Relaxed structures: Mg3Cd3Zn2Se8

In Mg3Cd3Zn2Se8, one Cd atom in 6 (site 2 of 2) was replaced by In, Sb or Hg. All runs used one cell of 32 atoms, in which the atoms and the lattice relaxed.

Mg3Cd3Zn2Se8 (P-4), relaxed in r2SCAN+rVV10:
{"group": "P-4", "cell": {"a": 5.919, "c": 11.838}, "sites": [["Cd", "1d", 0.5, 0.5, 0.5], ["Cd", "2g", 0, 0.5, 0.2478], ["Mg", "1c", 0.5, 0.5, 0], ["Mg", "2g", 0, 0.5, 0.7518], ["Se", "4h", 0.2313, 0.2432, 0.6225], ["Se", "4h", 0.2371, 0.7502, 0.8822], ["Zn", "1a", 0, 0, 0], ["Zn", "1b", 0, 0, 0.5]]}

Mg3Cd3Zn2Se8 (P-4), relaxed in HSE06:
{"group": "P-4", "cell": {"a": 5.958, "c": 11.927}, "sites": [["Cd", "1d", 0.5, 0.5, 0.5], ["Cd", "2g", 0, 0.5, 0.2476], ["Mg", "1c", 0.5, 0.5, 0], ["Mg", "2g", 0, 0.5, 0.7518], ["Se", "4h", 0.2325, 0.244, 0.6229], ["Se", "4h", 0.238, 0.7496, 0.8818], ["Zn", "1a", 0, 0, 0], ["Zn", "1b", 0, 0, 0.5]]}

Mg3Cd3Zn2Se8 (P-4), relaxed in HISS:
{"group": "P-4", "cell": {"a": 5.928, "c": 11.874}, "sites": [["Cd", "1d", 0.5, 0.5, 0.5], ["Cd", "2g", 0, 0.5, 0.2478], ["Mg", "1c", 0.5, 0.5, 0], ["Mg", "2g", 0, 0.5, 0.7516], ["Se", "4h", 0.2329, 0.2434, 0.6226], ["Se", "4h", 0.2379, 0.7506, 0.8817], ["Zn", "1a", 0, 0, 0], ["Zn", "1b", 0, 0, 0.5]]}

In substituting for Cd (site 2 of 2) in Mg3Cd3Zn2Se8 (P-4), 1 in 6, relaxed in r2SCAN:
{"group": "I-4", "cell": {"a": 8.45, "c": 23.821}, "sites": [["Cd", "2d", 0, 0.5, 0.75], ["Cd", "8g", 0.2476, 0.2517, 0.8772], ["In", "2c", 0, 0.5, 0.25], ["Mg", "4f", 0, 0.5, 0.0016], ["Mg", "8g", 0.2477, 0.2518, 0.6233], ["Se", "8g", 0.0052, 0.7696, 0.3129], ["Se", "8g", 0.006, 0.762, 0.8114], ["Se", "8g", 0.0064, 0.2452, 0.5576], ["Se", "8g", 0.0067, 0.2423, 0.0594], ["Zn", "2a", 0, 0, 0], ["Zn", "2b", 0, 0, 0.5], ["Zn", "4e", 0, 0, 0.2492]]}

In substituting for Cd (site 2 of 2) in Mg3Cd3Zn2Se8 (P-4), 1 in 6, relaxed in PBEsol:
{"group": "I-4", "cell": {"a": 8.401, "c": 23.725}, "sites": [["Cd", "2d", 0, 0.5, 0.75], ["Cd", "8g", 0.2477, 0.2513, 0.8771], ["In", "2c", 0, 0.5, 0.25], ["Mg", "4f", 0, 0.5, 0.0014], ["Mg", "8g", 0.2478, 0.2517, 0.6236], ["Se", "8g", 0.0034, 0.7685, 0.3123], ["Se", "8g", 0.0044, 0.7614, 0.8111], ["Se", "8g", 0.0051, 0.2438, 0.5579], ["Se", "8g", 0.0057, 0.2413, 0.0594], ["Zn", "2a", 0, 0, 0], ["Zn", "2b", 0, 0, 0.5], ["Zn", "4e", 0, 0, 0.2489]]}

In substituting for Cd (site 2 of 2) in Mg3Cd3Zn2Se8 (P-4), 1 in 6, relaxed in r2SCAN+rVV10:
{"group": "I-4", "cell": {"a": 8.413, "c": 23.712}, "sites": [["Cd", "2d", 0, 0.5, 0.75], ["Cd", "8g", 0.2476, 0.2518, 0.8772], ["In", "2c", 0, 0.5, 0.25], ["Mg", "4f", 0, 0.5, 0.0017], ["Mg", "8g", 0.2476, 0.2518, 0.6233], ["Se", "8g", 0.0051, 0.7696, 0.3128], ["Se", "8g", 0.006, 0.762, 0.8114], ["Se", "8g", 0.0063, 0.2452, 0.5576], ["Se", "8g", 0.0067, 0.2421, 0.0594], ["Zn", "2a", 0, 0, 0], ["Zn", "2b", 0, 0, 0.5], ["Zn", "4e", 0, 0, 0.249]]}

Sb substituting for Cd (site 2 of 2) in Mg3Cd3Zn2Se8 (P-4), 1 in 6, spin-polarized, relaxed in r2SCAN:
{"group": "I-4", "cell": {"a": 8.573, "c": 23.294}, "sites": [["Cd", "2d", 0, 0.5, 0.75], ["Cd", "8g", 0.2478, 0.7512, 0.6231], ["Mg", "4f", 0, 0.5, 0.0013], ["Mg", "8g", 0.2473, 0.2502, 0.6232], ["Sb", "2c", 0, 0.5, 0.25], ["Se", "8g", 0.0053, 0.7594, 0.8129], ["Se", "8g", 0.0059, 0.2433, 0.0596], ["Se", "8g", 0.006, 0.2446, 0.5574], ["Se", "8g", 0.0065, 0.7831, 0.3121], ["Zn", "2a", 0, 0, 0], ["Zn", "2b", 0, 0, 0.5], ["Zn", "4e", 0, 0, 0.2449]]}

Sb substituting for Cd (site 2 of 2) in Mg3Cd3Zn2Se8 (P-4), 1 in 6, spin-polarized, relaxed in PBEsol:
{"group": "I-4", "cell": {"a": 8.497, "c": 23.359}, "sites": [["Cd", "2d", 0, 0.5, 0.75], ["Cd", "8g", 0.2484, 0.749, 0.6227], ["Mg", "4f", 0, 0.5, 0.0009], ["Mg", "8g", 0.2479, 0.2502, 0.6234], ["Sb", "2c", 0, 0.5, 0.25], ["Se", "8g", 0.0036, 0.7813, 0.312], ["Se", "8g", 0.0044, 0.7592, 0.8124], ["Se", "8g", 0.005, 0.2432, 0.5578], ["Se", "8g", 0.0051, 0.2422, 0.0594], ["Zn", "2a", 0, 0, 0], ["Zn", "2b", 0, 0, 0.5], ["Zn", "4e", 0, 0, 0.2449]]}

Sb substituting for Cd (site 2 of 2) in Mg3Cd3Zn2Se8 (P-4), 1 in 6, spin-polarized, relaxed in r2SCAN+rVV10:
{"group": "I-4", "cell": {"a": 8.545, "c": 23.125}, "sites": [["Cd", "2d", 0, 0.5, 0.75], ["Cd", "8g", 0.2478, 0.7518, 0.6232], ["Mg", "4f", 0, 0.5, 0.0012], ["Mg", "8g", 0.2474, 0.25, 0.6232], ["Sb", "2c", 0, 0.5, 0.25], ["Se", "8g", 0.0052, 0.759, 0.8131], ["Se", "8g", 0.0058, 0.2432, 0.0595], ["Se", "8g", 0.006, 0.2445, 0.5574], ["Se", "8g", 0.0066, 0.7836, 0.3119], ["Zn", "2a", 0, 0, 0], ["Zn", "2b", 0, 0, 0.5], ["Zn", "4e", 0, 0, 0.2443]]}

Sb substituting for Cd (site 2 of 2) in Mg3Cd3Zn2Se8 (P-4), 1 in 6, spin-polarized, relaxed in HISS:
{"group": "I-4", "cell": {"a": 8.538, "c": 23.303}, "sites": [["Cd", "2d", 0, 0.5, 0.75], ["Cd", "8g", 0.2479, 0.7507, 0.6232], ["Mg", "4f", 0, 0.5, 0.001], ["Mg", "8g", 0.2475, 0.2496, 0.6235], ["Sb", "2c", 0, 0.5, 0.25], ["Se", "8g", 0.0049, 0.7584, 0.813], ["Se", "8g", 0.0051, 0.7813, 0.3114], ["Se", "8g", 0.0053, 0.2437, 0.0597], ["Se", "8g", 0.0055, 0.2443, 0.5579], ["Zn", "2a", 0, 0, 0], ["Zn", "2b", 0, 0, 0.5], ["Zn", "4e", 0, 0, 0.2447]]}

Hg substituting for Cd (site 2 of 2) in Mg3Cd3Zn2Se8 (P-4), 1 in 6, relaxed in r2SCAN:
{"group": "I-4", "cell": {"a": 8.413, "c": 23.776}, "sites": [["Cd", "2d", 0, 0.5, 0.75], ["Cd", "8g", 0.2495, 0.2503, 0.8763], ["Hg", "2c", 0, 0.5, 0.25], ["Mg", "4f", 0, 0.5, 0.0001], ["Mg", "8g", 0.2496, 0.2497, 0.124], ["Se", "8g", 0.0056, 0.7648, 0.3117], ["Se", "8g", 0.0059, 0.7625, 0.8113], ["Se", "8g", 0.0061, 0.2434, 0.0589], ["Se", "8g", 0.0068, 0.2436, 0.5588], ["Zn", "2a", 0, 0, 0], ["Zn", "2b", 0, 0, 0.5], ["Zn", "4e", 0, 0, 0.2496]]}

Hg substituting for Cd (site 2 of 2) in Mg3Cd3Zn2Se8 (P-4), 1 in 6, relaxed in PBEsol:
{"group": "I-4", "cell": {"a": 8.368, "c": 23.661}, "sites": [["Cd", "2d", 0, 0.5, 0.75], ["Cd", "8g", 0.2494, 0.2505, 0.8763], ["Hg", "2c", 0, 0.5, 0.25], ["Mg", "4f", 0, 0.5, 0.0001], ["Mg", "8g", 0.2495, 0.2497, 0.1244], ["Se", "8g", 0.0039, 0.7643, 0.3114], ["Se", "8g", 0.0043, 0.7622, 0.811], ["Se", "8g", 0.0049, 0.2423, 0.059], ["Se", "8g", 0.0058, 0.2425, 0.5589], ["Zn", "2a", 0, 0, 0], ["Zn", "2b", 0, 0, 0.5], ["Zn", "4e", 0, 0, 0.2497]]}

Hg substituting for Cd (site 2 of 2) in Mg3Cd3Zn2Se8 (P-4), 1 in 6, relaxed in r2SCAN+rVV10:
{"group": "I-4", "cell": {"a": 8.376, "c": 23.671}, "sites": [["Cd", "2d", 0, 0.5, 0.75], ["Cd", "8g", 0.2495, 0.2503, 0.8762], ["Hg", "2c", 0, 0.5, 0.25], ["Mg", "4f", 0, 0.5, 0.0001], ["Mg", "8g", 0.2495, 0.2497, 0.1241], ["Se", "8g", 0.0056, 0.7648, 0.3117], ["Se", "8g", 0.0059, 0.7625, 0.8113], ["Se", "8g", 0.0061, 0.2434, 0.0589], ["Se", "8g", 0.0068, 0.2435, 0.5588], ["Zn", "2a", 0, 0, 0], ["Zn", "2b", 0, 0, 0.5], ["Zn", "4e", 0, 0, 0.2496]]}

Hg substituting for Cd (site 2 of 2) in Mg3Cd3Zn2Se8 (P-4), 1 in 6, relaxed in HSE06:
{"group": "I-4", "cell": {"a": 8.43, "c": 23.854}, "sites": [["Cd", "2d", 0, 0.5, 0.75], ["Cd", "8g", 0.2496, 0.2502, 0.8763], ["Hg", "2c", 0, 0.5, 0.25], ["Mg", "4f", 0, 0.5, 0], ["Mg", "8g", 0.2496, 0.2498, 0.1241], ["Se", "8g", 0.0054, 0.7633, 0.3117], ["Se", "8g", 0.0057, 0.7616, 0.8115], ["Se", "8g", 0.006, 0.2442, 0.0591], ["Se", "8g", 0.0066, 0.2442, 0.5591], ["Zn", "2a", 0, 0, 0], ["Zn", "2b", 0, 0, 0.5], ["Zn", "4e", 0, 0, 0.2496]]}

Hg substituting for Cd (site 2 of 2) in Mg3Cd3Zn2Se8 (P-4), 1 in 6, relaxed in HISS:
{"group": "I-4", "cell": {"a": 8.386, "c": 23.746}, "sites": [["Cd", "2d", 0, 0.5, 0.75], ["Cd", "8g", 0.2497, 0.2502, 0.8762], ["Hg", "2c", 0, 0.5, 0.25], ["Mg", "4f", 0, 0.5, 0.5], ["Mg", "8g", 0.2495, 0.2499, 0.1242], ["Se", "8g", 0.0049, 0.7632, 0.3115], ["Se", "8g", 0.0052, 0.7617, 0.8113], ["Se", "8g", 0.0055, 0.2436, 0.0591], ["Se", "8g", 0.0061, 0.2436, 0.5591], ["Zn", "2a", 0, 0, 0], ["Zn", "2b", 0, 0, 0.5], ["Zn", "4e", 0, 0, 0.2496]]}
